Relaxed structures: LaTiO3

In LaTiO3, every La atom was replaced by Y, Eu or Gd. Each began in the structure of LaTiO3, and the atoms and the lattice relaxed within its symmetry.

YTiO3 (Pm-3m), unstable to distortion according to a learned potential, relaxed in LDA (CP2K):
{"group": "Pm-3m", "cell": {"a": 3.804}, "sites": [["O", "3c", 0, 0.5, 0.5], ["Ti", "1b", 0.5, 0.5, 0.5], ["Y", "1a", 0, 0, 0]]}

EuTiO3 (Pm-3m), held on the lattice of LaTiO3, spin-polarized, relaxed in PBEsol (VASP):
{"group": "Pm-3m", "cell": {"a": 3.907}, "sites": [["Eu", "1a", 0, 0, 0], ["O", "3c", 0, 0.5, 0.5], ["Ti", "1b", 0.5, 0.5, 0.5]]}
